Relaxed structures: Ti3TaIn2

Films of Ti3TaIn2 with (110) faces were cut to different thicknesses. Each has the bulk's composition, and bare surfaces. Indices refer to the conventional cell of the ordered crystal (P4/mmm). The in-plane lattice was held at the bulk's, and all atoms relaxed.

Ti3TaIn2 (P4/mmm), relaxed in PBEsol:
{"group": "P4/mmm", "cell": {"a": 3.287, "c": 10.022}, "sites": [["In", "2h", 0.5, 0.5, 0.1776], ["Ta", "1d", 0.5, 0.5, 0.5], ["Ti", "1a", 0, 0, 0], ["Ti", "2g", 0, 0, 0.3522]]}

Ti3TaIn2 (P4/mmm), relaxed in r2SCAN+SOC:
{"group": "P4/mmm", "cell": {"a": 3.31, "c": 10.13}, "sites": [["In", "2h", 0.5, 0.5, 0.1779], ["Ta", "1d", 0.5, 0.5, 0.5], ["Ti", "1a", 0, 0, 0], ["Ti", "2g", 0, 0, 0.3517]]}

The (110) surface of Ti3TaIn2 (P4/mmm), 4.6 Å film, relaxed in r2SCAN:
12
Lattice="10.1283 0 0 0 4.685 0 0 0 15.3244" pbc="T T F"
In 1.96 0 6.399
In 8.168 0 6.399
Ti 3.674 2.342 6.388
Ti 6.455 2.342 6.388
Ta 5.064 0 6.621
Ti 0 2.342 6.897
Ti 0 0 8.427
Ta 5.064 2.342 8.703
Ti 3.674 0 8.936
Ti 6.455 0 8.936
In 1.96 2.342 8.926
In 8.168 2.342 8.926

The (110) surface of Ti3TaIn2 (P4/mmm), 4.6 Å film, relaxed in PBEsol:
12
Lattice="10.0226 0 0 0 4.6489 0 0 0 15.3244" pbc="T T F"
In 1.927 0 6.379
In 8.096 0 6.379
Ti 3.618 2.324 6.435
Ti 6.405 2.324 6.435
Ta 5.011 0 6.623
Ti 0 2.324 6.919
Ti 0 0 8.406
Ta 5.011 2.324 8.701
Ti 3.618 0 8.889
Ti 6.405 0 8.889
In 1.927 2.324 8.945
In 8.096 2.324 8.945

The (110) surface of Ti3TaIn2 (P4/mmm), 4.6 Å film, relaxed in r2SCAN+SOC:
12
Lattice="10.1288 0 0 0 4.681 0 0 0 15.3244" pbc="T T F"
In 1.959 0 6.399
In 8.17 0 6.399
Ti 3.671 2.34 6.383
Ti 6.458 2.34 6.383
Ta 5.064 0 6.63
Ti 0 2.34 6.894
Ti 0 0 8.43
Ta 5.064 2.34 8.694
Ti 3.671 0 8.941
Ti 6.458 0 8.941
In 1.959 2.34 8.926
In 8.17 2.34 8.926

The (110) surface of Ti3TaIn2 (P4/mmm), 7.0 Å film, relaxed in r2SCAN:
18
Lattice="10.1283 0 0 0 4.685 0 0 0 17.6489" pbc="T T F"
In 1.836 0 6.37
In 8.292 0 6.37
Ti 3.614 2.342 6.418
Ti 6.515 2.342 6.418
Ta 5.064 0 6.567
Ti 0 2.342 6.853
Ti 0 0 8.824
Ti 3.608 0 8.824
Ti 6.521 0 8.824
In 1.973 2.342 8.824
Ta 5.064 2.342 8.824
In 8.155 2.342 8.824
Ti 0 2.342 10.796
Ta 5.064 0 11.081
Ti 3.614 2.342 11.231
Ti 6.515 2.342 11.231
In 1.836 0 11.279
In 8.292 0 11.279

The (110) surface of Ti3TaIn2 (P4/mmm), 7.0 Å film, relaxed in PBEsol:
18
Lattice="10.0226 0 0 0 4.6489 0 0 0 17.6489" pbc="T T F"
In 1.805 0 6.395
In 8.217 0 6.395
Ti 3.581 2.324 6.435
Ti 6.442 2.324 6.435
Ta 5.011 0 6.592
Ti 0 2.324 6.88
Ti 0 0 8.824
Ti 3.567 0 8.824
Ti 6.456 0 8.824
In 1.961 2.324 8.824
Ta 5.011 2.324 8.824
In 8.062 2.324 8.824
Ti 0 2.324 10.769
Ta 5.011 0 11.057
Ti 3.581 2.324 11.214
Ti 6.442 2.324 11.214
In 1.805 0 11.254
In 8.217 0 11.254

The (110) surface of Ti3TaIn2 (P4/mmm), 7.0 Å film, relaxed in r2SCAN+SOC:
18
Lattice="10.1288 0 0 0 4.681 0 0 0 17.6489" pbc="T T F"
In 1.836 0 6.371
In 8.293 0 6.371
Ti 3.615 2.34 6.413
Ti 6.514 2.34 6.413
Ta 5.064 0 6.573
Ti 0 2.34 6.853
Ti 0 0 8.824
Ti 3.604 0 8.824
Ti 6.525 0 8.824
In 1.973 2.34 8.824
Ta 5.064 2.34 8.824
In 8.156 2.34 8.824
Ti 0 2.34 10.796
Ta 5.064 0 11.076
Ti 3.615 2.34 11.236
Ti 6.514 2.34 11.236
In 1.836 0 11.278
In 8.293 0 11.278

The (110) surface of Ti3TaIn2 (P4/mmm), 9.3 Å film, relaxed in r2SCAN:
24
Lattice="10.1283 0 0 0 4.685 0 0 0 19.9733" pbc="T T F"
In 1.805 0 6.301
In 8.323 0 6.301
Ta 5.064 0 6.541
Ti 3.579 2.342 6.463
Ti 6.549 2.342 6.463
Ti 0 2.342 6.756
Ti 0 0 8.82
Ti 3.581 0 8.761
Ti 6.547 0 8.761
Ta 5.064 2.342 8.834
In 1.873 2.342 8.869
In 8.255 2.342 8.869
In 1.873 0 11.104
Ta 5.064 0 11.139
In 8.255 0 11.104
Ti 0 2.342 11.154
Ti 3.581 2.342 11.212
Ti 6.547 2.342 11.212
Ti 0 0 13.217
Ta 5.064 2.342 13.432
Ti 3.579 0 13.51
Ti 6.549 0 13.51
In 1.805 2.342 13.673
In 8.323 2.342 13.673

The (110) surface of Ti3TaIn2 (P4/mmm), 9.3 Å film, relaxed in PBEsol:
24
Lattice="10.0226 0 0 0 4.6489 0 0 0 19.9733" pbc="T T F"
In 1.78 0 6.346
In 8.243 0 6.346
Ti 3.542 2.324 6.49
Ti 6.481 2.324 6.49
Ta 5.011 0 6.586
Ti 0 2.324 6.781
Ti 0 0 8.833
Ti 3.543 0 8.775
Ti 6.48 0 8.775
Ta 5.011 2.324 8.839
In 1.854 2.324 8.878
In 8.169 2.324 8.878
In 1.854 0 11.095
Ta 5.011 0 11.135
In 8.169 0 11.095
Ti 0 2.324 11.141
Ti 3.543 2.324 11.199
Ti 6.48 2.324 11.199
Ti 0 0 13.192
Ta 5.011 2.324 13.387
Ti 3.542 0 13.483
Ti 6.481 0 13.483
In 1.78 2.324 13.628
In 8.243 2.324 13.628

The (110) surface of Ti3TaIn2 (P4/mmm), 9.3 Å film, relaxed in r2SCAN+SOC:
24
Lattice="10.1288 0 0 0 4.681 0 0 0 19.9733" pbc="T T F"
In 1.806 0 6.302
In 8.323 0 6.302
Ti 3.58 2.34 6.46
Ti 6.548 2.34 6.46
Ta 5.064 0 6.551
Ti 0 2.34 6.751
Ti 0 0 8.82
Ti 3.578 0 8.766
Ti 6.551 0 8.766
Ta 5.064 2.34 8.831
In 1.871 2.34 8.866
In 8.258 2.34 8.866
In 1.871 0 11.108
Ta 5.064 0 11.142
In 8.258 0 11.108
Ti 0 2.34 11.153
Ti 3.578 2.34 11.207
Ti 6.551 2.34 11.207
Ti 0 0 13.223
Ta 5.064 2.34 13.422
Ti 3.58 0 13.513
Ti 6.548 0 13.513
In 1.806 2.34 13.671
In 8.323 2.34 13.671
